Relaxed structures: Pb3S2Se

In Pb3S2Se, one S atom in 10 was replaced by P, Cl or As. All runs used one cell of 30 atoms, in which the atoms and the lattice relaxed.

Pb3S2Se (I4/mmm), relaxed in r2SCAN (our DFT code):
{"group": "I4/mmm", "cell": {"a": 4.276, "c": 18.129}, "sites": [["Pb", "2a", 0, 0, 0], ["Pb", "4e", 0, 0, 0.3301], ["S", "4e", 0, 0, 0.167], ["Se", "2b", 0, 0, 0.5]]}

Pb3S2Se (I4/mmm), relaxed in PBE (CP2K):
{"group": "I4/mmm", "cell": {"a": 4.321, "c": 18.322}, "sites": [["Pb", "2a", 0, 0, 0], ["Pb", "4e", 0, 0, 0.3303], ["S", "4e", 0, 0, 0.1669], ["Se", "2b", 0, 0, 0.5]]}

P substituting for S in Pb3S2Se (I4/mmm), 1 in 10, relaxed in r2SCAN (our DFT code):
{"group": "I4", "cell": {"a": 9.547, "c": 18.045}, "sites": [["P", "2a", 0, 0, 0.7667], ["Pb", "2a", 0, 0, 0.2702], ["Pb", "2a", 0, 0, 0.6065], ["Pb", "2a", 0, 0, 0.9276], ["Pb", "8c", 0.0985, 0.7009, 0.429], ["Pb", "8c", 0.0986, 0.7092, 0.7706], ["Pb", "8c", 0.0997, 0.7003, 0.1017], ["S", "2a", 0, 0, 0.4317], ["S", "8c", 0.1001, 0.7, 0.9332], ["S", "8c", 0.1055, 0.7035, 0.266], ["Se", "2a", 0, 0, 0.0999], ["Se", "8c", 0.1, 0.7001, 0.5988]]}

P substituting for S in Pb3S2Se (I4/mmm), 1 in 10, relaxed in PBE (CP2K):
{"group": "I4", "cell": {"a": 9.65, "c": 18.244}, "sites": [["P", "2a", 0, 0, 0.7667], ["Pb", "2a", 0, 0, 0.2699], ["Pb", "2a", 0, 0, 0.606], ["Pb", "2a", 0, 0, 0.9277], ["Pb", "8c", 0.0985, 0.7084, 0.7702], ["Pb", "8c", 0.0987, 0.7008, 0.4293], ["Pb", "8c", 0.0996, 0.7003, 0.1014], ["S", "2a", 0, 0, 0.4321], ["S", "8c", 0.1, 0.6998, 0.9335], ["S", "8c", 0.1047, 0.703, 0.266], ["Se", "2a", 0, 0, 0.1], ["Se", "8c", 0.1, 0.7001, 0.5989]]}

Cl substituting for S in Pb3S2Se (I4/mmm), 1 in 10, relaxed in r2SCAN (our DFT code):
{"group": "I4", "cell": {"a": 9.596, "c": 18.189}, "sites": [["Cl", "2a", 0, 0, 0.7647], ["Pb", "2a", 0, 0, 0.2706], ["Pb", "2a", 0, 0, 0.5897], ["Pb", "2a", 0, 0, 0.9373], ["Pb", "8c", 0.1009, 0.6981, 0.0983], ["Pb", "8c", 0.1027, 0.6975, 0.4314], ["Pb", "8c", 0.1043, 0.6849, 0.7702], ["S", "2a", 0, 0, 0.4322], ["S", "8c", 0.0966, 0.6977, 0.2674], ["S", "8c", 0.0997, 0.6995, 0.9337], ["Se", "2a", 0, 0, 0.099], ["Se", "8c", 0.1003, 0.7002, 0.6006]]}

Cl substituting for S in Pb3S2Se (I4/mmm), 1 in 10, relaxed in PBE (CP2K):
{"group": "I4", "cell": {"a": 9.7, "c": 18.394}, "sites": [["Cl", "2a", 0, 0, 0.7655], ["Pb", "2a", 0, 0, 0.2702], ["Pb", "2a", 0, 0, 0.5902], ["Pb", "2a", 0, 0, 0.9373], ["Pb", "8c", 0.1008, 0.6983, 0.0985], ["Pb", "8c", 0.1024, 0.6978, 0.4315], ["Pb", "8c", 0.1043, 0.6855, 0.7699], ["S", "2a", 0, 0, 0.4325], ["S", "8c", 0.0973, 0.6982, 0.2671], ["S", "8c", 0.0998, 0.6998, 0.9335], ["Se", "2a", 0, 0, 0.0996], ["Se", "8c", 0.1003, 0.7003, 0.6007]]}

As substituting for S in Pb3S2Se (I4/mmm), 1 in 10, relaxed in r2SCAN (our DFT code):
{"group": "I4", "cell": {"a": 9.565, "c": 18.077}, "sites": [["As", "2a", 0, 0, 0.7661], ["Pb", "2a", 0, 0, 0.2701], ["Pb", "2a", 0, 0, 0.6022], ["Pb", "2a", 0, 0, 0.9297], ["Pb", "8c", 0.0993, 0.7001, 0.4293], ["Pb", "8c", 0.1001, 0.7, 0.1014], ["Pb", "8c", 0.101, 0.7047, 0.7706], ["S", "2a", 0, 0, 0.4317], ["S", "8c", 0.1001, 0.6996, 0.9336], ["S", "8c", 0.1059, 0.7044, 0.2662], ["Se", "2a", 0, 0, 0.1006], ["Se", "8c", 0.1001, 0.6998, 0.5988]]}

As substituting for S in Pb3S2Se (I4/mmm), 1 in 10, relaxed in PBEsol (our DFT code):
{"group": "I4", "cell": {"a": 9.448, "c": 17.863}, "sites": [["As", "2a", 0, 0, 0.5658], ["Pb", "2a", 0, 0, 0.0701], ["Pb", "2a", 0, 0, 0.4013], ["Pb", "2a", 0, 0, 0.7296], ["Pb", "8c", 0.0995, 0.7, 0.2293], ["Pb", "8c", 0.1, 0.6999, 0.9011], ["Pb", "8c", 0.1004, 0.7031, 0.5704], ["S", "2a", 0, 0, 0.2325], ["S", "8c", 0.0999, 0.6993, 0.7341], ["S", "8c", 0.1046, 0.7035, 0.0661], ["Se", "2a", 0, 0, 0.9007], ["Se", "8c", 0.1, 0.6998, 0.3989]]}

As substituting for S in Pb3S2Se (I4/mmm), 1 in 10, relaxed in PBE (CP2K):
{"group": "I4", "cell": {"a": 9.666, "c": 18.276}, "sites": [["As", "2a", 0, 0, 0.766], ["Pb", "2a", 0, 0, 0.2698], ["Pb", "2a", 0, 0, 0.6018], ["Pb", "2a", 0, 0, 0.9297], ["Pb", "8c", 0.0996, 0.7001, 0.4296], ["Pb", "8c", 0.1, 0.7, 0.101], ["Pb", "8c", 0.1005, 0.7039, 0.7702], ["S", "2a", 0, 0, 0.4321], ["S", "8c", 0.1, 0.6994, 0.9339], ["S", "8c", 0.105, 0.7037, 0.2663], ["Se", "2a", 0, 0, 0.1007], ["Se", "8c", 0.1001, 0.6998, 0.599]]}
